Relaxed structures: ThRh3

In ThRh3, every Rh atom was replaced by Sn, Pt or Pb. Each began in the structure of ThRh3, and the atoms and the lattice relaxed within its symmetry.

ThRh3 (Pm-3m), relaxed in LDA (our DFT code):
{"group": "Pm-3m", "cell": {"a": 4.039}, "sites": [["Rh", "3c", 0, 0.5, 0.5], ["Th", "1a", 0, 0, 0]]}

ThRh3 (Pm-3m), relaxed in r2SCAN+SOC (our DFT code):
{"group": "Pm-3m", "cell": {"a": 4.102}, "sites": [["Rh", "3c", 0, 0.5, 0.5], ["Th", "1a", 0, 0, 0]]}

ThSn3 (Pm-3m), relaxed in r2SCAN (our DFT code):
{"group": "Pm-3m", "cell": {"a": 4.745}, "sites": [["Sn", "3c", 0, 0.5, 0.5], ["Th", "1a", 0, 0, 0]]}

ThSn3 (Pm-3m), relaxed in PBEsol (VASP):
{"group": "Pm-3m", "cell": {"a": 4.691}, "sites": [["Sn", "3c", 0, 0.5, 0.5], ["Th", "1a", 0, 0, 0]]}

ThSn3 (Pm-3m), relaxed in r2SCAN+SOC (our DFT code):
{"group": "Pm-3m", "cell": {"a": 4.745}, "sites": [["Sn", "3c", 0, 0.5, 0.5], ["Th", "1a", 0, 0, 0]]}

ThPt3 (Pm-3m), relaxed in r2SCAN (our DFT code):
{"group": "Pm-3m", "cell": {"a": 4.217}, "sites": [["Pt", "3c", 0, 0.5, 0.5], ["Th", "1a", 0, 0, 0]]}

ThPt3 (Pm-3m), relaxed in PBEsol (VASP):
{"group": "Pm-3m", "cell": {"a": 4.181}, "sites": [["Pt", "3c", 0, 0.5, 0.5], ["Th", "1a", 0, 0, 0]]}

ThPt3 (Pm-3m), relaxed in LDA (our DFT code):
{"group": "Pm-3m", "cell": {"a": 4.154}, "sites": [["Pt", "3c", 0, 0.5, 0.5], ["Th", "1a", 0, 0, 0]]}

ThPt3 (Pm-3m), relaxed in r2SCAN+SOC (our DFT code):
{"group": "Pm-3m", "cell": {"a": 4.211}, "sites": [["Pt", "3c", 0, 0.5, 0.5], ["Th", "1a", 0, 0, 0]]}

ThPb3 (Pm-3m), relaxed in r2SCAN (our DFT code):
{"group": "Pm-3m", "cell": {"a": 4.895}, "sites": [["Pb", "3c", 0, 0.5, 0.5], ["Th", "1a", 0, 0, 0]]}

ThPb3 (Pm-3m), relaxed in PBEsol (VASP):
{"group": "Pm-3m", "cell": {"a": 4.838}, "sites": [["Pb", "3c", 0, 0.5, 0.5], ["Th", "1a", 0, 0, 0]]}

ThPb3 (Pm-3m), relaxed in r2SCAN+SOC (our DFT code):
{"group": "Pm-3m", "cell": {"a": 4.889}, "sites": [["Pb", "3c", 0, 0.5, 0.5], ["Th", "1a", 0, 0, 0]]}

ThSn3 (Pm-3m), held on the lattice of ThRh3, relaxed in r2SCAN (our DFT code):
{"group": "Pm-3m", "cell": {"a": 4.103}, "sites": [["Sn", "3c", 0, 0.5, 0.5], ["Th", "1a", 0, 0, 0]]}

ThSn3 (Pm-3m), held on the lattice of ThRh3, relaxed in PBEsol (VASP):
{"group": "Pm-3m", "cell": {"a": 4.07}, "sites": [["Sn", "3c", 0, 0.5, 0.5], ["Th", "1a", 0, 0, 0]]}

ThSn3 (Pm-3m), held on the lattice of ThRh3, relaxed in r2SCAN+SOC (our DFT code):
{"group": "Pm-3m", "cell": {"a": 4.101}, "sites": [["Sn", "3c", 0, 0.5, 0.5], ["Th", "1a", 0, 0, 0]]}
